Relaxed structures: WMn2Si

Films of WMn2Si with (110) faces were cut to different thicknesses. Each has the bulk's composition, and bare surfaces. Indices refer to the conventional cell of the ordered crystal (Fm-3m). The in-plane lattice was held at the bulk's, and all atoms relaxed.

The (110) surface of WMn2Si (Fm-3m), 4.1 Å film, spin-polarized, relaxed in PBEsol:
8
Lattice="4.0547 0 0 0 5.7342 0 0 0 15.0274" pbc="T T F"
Si 2.027 0 6.436
W 2.027 2.867 6.507
Mn 0 1.366 6.571
Mn 0 4.368 6.571
W 0 0 8.52
Mn 2.027 1.501 8.456
Mn 2.027 4.233 8.456
Si 0 2.867 8.592

The (110) surface of WMn2Si (Fm-3m), 6.1 Å film, spin-polarized, relaxed in PBEsol:
12
Lattice="4.0547 0 0 0 5.7342 0 0 0 17.0548" pbc="T T F"
Si 2.027 0 6.403
W 2.027 2.867 6.494
Mn 0 1.403 6.565
Mn 0 4.331 6.565
W 0 0 8.527
Mn 2.027 1.481 8.527
Si 0 2.867 8.527
Mn 2.027 4.253 8.527
Mn 0 1.403 10.49
Mn 0 4.331 10.49
W 2.027 2.867 10.56
Si 2.027 0 10.652

The (110) surface of WMn2Si (Fm-3m), 8.1 Å film, spin-polarized, relaxed in PBEsol:
16
Lattice="4.0547 0 0 0 5.7342 0 0 0 19.0822" pbc="T T F"
Si 2.027 0 6.42
W 2.027 2.867 6.489
Mn 0 1.397 6.56
Mn 0 4.337 6.56
W 0 0 8.528
Mn 2.027 1.453 8.504
Si 0 2.867 8.51
Mn 2.027 4.281 8.504
Si 2.027 0 10.572
Mn 0 1.414 10.578
W 2.027 2.867 10.554
Mn 0 4.321 10.578
Mn 2.027 1.47 12.522
Mn 2.027 4.265 12.522
W 0 0 12.593
Si 0 2.867 12.662

The (110) surface of WMn2Si (Fm-3m), 10.1 Å film, spin-polarized, relaxed in PBEsol:
20
Lattice="4.0547 0 0 0 5.7342 0 0 0 21.1095" pbc="T T F"
Si 2.027 0 6.416
W 2.027 2.867 6.494
Mn 0 1.402 6.551
Mn 0 4.332 6.551
W 0 0 8.52
Mn 2.027 1.453 8.508
Si 0 2.867 8.523
Mn 2.027 4.281 8.508
Si 2.027 0 10.555
Mn 0 1.434 10.555
W 2.027 2.867 10.555
Mn 0 4.3 10.555
W 0 0 12.589
Mn 2.027 1.453 12.602
Si 0 2.867 12.586
Mn 2.027 4.281 12.602
Mn 0 1.402 14.559
W 2.027 2.867 14.615
Mn 0 4.332 14.559
Si 2.027 0 14.694
